Relaxed structures: Ta2W2Ge3Si5

The amount of Al in Ta2W2Ge3Si5 was varied, by putting it in place of one Si atom (site 4 of 5) in cells of 24 and 12 atoms. In each cell the atoms and the lattice relaxed.

Al substituting for Si (site 4 of 5) in Ta2W2Ge3Si5 (Pm), 10% Al, relaxed in r2SCAN (VASP):
24
Lattice="0.0365 4.6453 4.683 0.0365 -4.6453 4.683 8.0431 0 -4.6858" pbc="T T T"
Si 6.748 0 -2.357
Si 7.395 -2.323 -1.158
Si 7.389 2.323 -1.156
Si 2.656 -0.007 -0.002
Ge 5.373 -0.009 0.014
Ta 8.078 0.002 -0.018
Al 3.365 -2.323 1.138
W 6.132 -2.323 1.192
Si 3.385 2.323 1.158
W 6.086 2.323 1.186
Ta 4.048 0.039 2.34
Si 6.784 0 2.326
Ta 4.048 4.607 2.34
Si 1.396 -0.019 2.361
Ge 4.708 -2.323 3.446
W 2.026 2.323 3.486
Ge 4.726 2.323 3.499
W 2.025 -2.323 3.555
Si 2.692 0.007 4.681
Ge 5.41 0.009 4.697
Ta 8.115 -0.002 4.665
Ge 0.726 -2.323 5.867
Ge 0.729 2.323 5.856
Si 1.433 0.019 7.044

Al substituting for Si (site 4 of 5) in Ta2W2Ge3Si5 (Pm), 10% Al, relaxed in PBEsol (GPAW):
24
Lattice="0.0468 4.6289 4.685 0.0468 -4.6289 4.685 8.0146 0 -4.6698" pbc="T T T"
Si 6.726 0 -2.341
Si 7.376 -2.314 -1.143
Si 7.369 2.314 -1.141
Si 2.652 -0.005 0.004
Ge 5.362 -0.007 0.025
Ta 8.06 0.001 0
Al 3.36 -2.314 1.146
W 6.12 -2.314 1.206
Si 3.379 2.314 1.166
W 6.074 2.314 1.2
Si 6.773 0 2.344
Si 1.396 -0.017 2.363
Ta 4.045 0.038 2.351
Ta 4.045 4.591 2.351
Ge 4.706 -2.314 3.461
W 2.03 2.314 3.493
Ge 4.726 2.314 3.511
W 2.028 -2.314 3.56
Si 2.699 0.005 4.689
Ge 5.409 0.007 4.71
Ta 8.107 -0.001 4.685
Ge 0.738 -2.314 5.872
Ge 0.737 2.314 5.859
Si 1.443 0.017 7.048

Al substituting for Si (site 4 of 5) in Ta2W2Ge3Si5 (Pm), 20% Al, relaxed in r2SCAN (VASP):
12
Lattice="0 -4.6491 0 0.0499 0 4.7046 -8.0973 0 -0.0202" pbc="T T T"
Si -5.443 0 -0.012
Ge -2.729 0 0.024
Al -4.71 -2.325 1.116
Ge -7.395 -2.325 1.167
W -1.938 -2.325 1.191
Si -1.289 0 2.339
Si -6.667 0 2.353
Ta -4.012 0 2.365
W -6.089 -2.325 3.528
Ge -3.378 -2.325 3.457
Si -0.648 -2.325 3.545
Ta 0.039 0 4.69

Al substituting for Si (site 4 of 5) in Ta2W2Ge3Si5 (Pm), 20% Al, relaxed in PBEsol (GPAW):
12
Lattice="0 -4.6325 0 0.0611 0 4.7069 -8.0785 0 -0.0397" pbc="T T T"
Si -5.43 0 -0.027
Ge -2.72 0 0.014
Al -4.697 -2.316 1.107
Ge -7.377 -2.316 1.151
W -1.934 -2.316 1.187
Si -6.65 0 2.337
Si -1.281 0 2.34
Ta -3.997 0 2.356
W -6.064 -2.316 3.514
Ge -3.356 -2.316 3.455
Si -0.638 -2.316 3.544
Ta 0.05 0 4.692
